Relaxed structures: MnSe2

The outermost plane of Se on both faces of a (001) film of MnSe2 was replaced by S or Te. The film has 18 atoms in its cell. They relaxed, at the in-plane lattice that an earlier step gave it.

A (001) film of MnSe2, about 9 Å thick, spin-polarized, not the ground state, relaxed in PBEsol:
18
Lattice="5.7946 0 0 0 5.7946 0 0 0 20.2754" pbc="T T F"
Se 5.022 1.108 6.313
Se 3.67 4.005 6.313
Mn 3.029 0.238 7.331
Mn 5.663 3.135 7.331
Se 2.167 2.432 7.88
Se 0.73 5.33 7.88
Se 5.012 2.12 9.53
Se 3.68 5.017 9.53
Mn 0 0 10.138
Mn 2.897 2.897 10.138
Se 2.115 0.777 10.746
Se 0.782 3.675 10.746
Se 5.064 0.465 12.396
Se 3.628 3.362 12.396
Mn 0.131 2.659 12.945
Mn 2.766 5.557 12.945
Se 2.124 1.79 13.963
Se 0.773 4.687 13.963

A (001) film of MnSe2, about 9 Å thick, with Te for the outermost Se, spin-polarized, relaxed in PBEsol:
18
Lattice="5.7946 0 0 0 5.7946 0 0 0 20.6501" pbc="T T F"
Te 4.606 1.368 5.75
Te 4.086 4.265 5.75
Mn 2.946 0.193 7.436
Mn 5.746 3.09 7.436
Se 2.227 2.441 8.024
Se 0.67 5.338 8.024
Se 5.027 2.135 9.646
Se 3.665 5.032 9.646
Mn 0 0 10.325
Mn 2.897 2.897 10.325
Se 2.13 0.763 11.004
Se 0.767 3.66 11.004
Se 5.124 0.456 12.626
Se 3.567 3.353 12.626
Mn 0.049 2.705 13.214
Mn 2.848 5.602 13.214
Te 1.708 1.53 14.9
Te 1.189 4.427 14.9
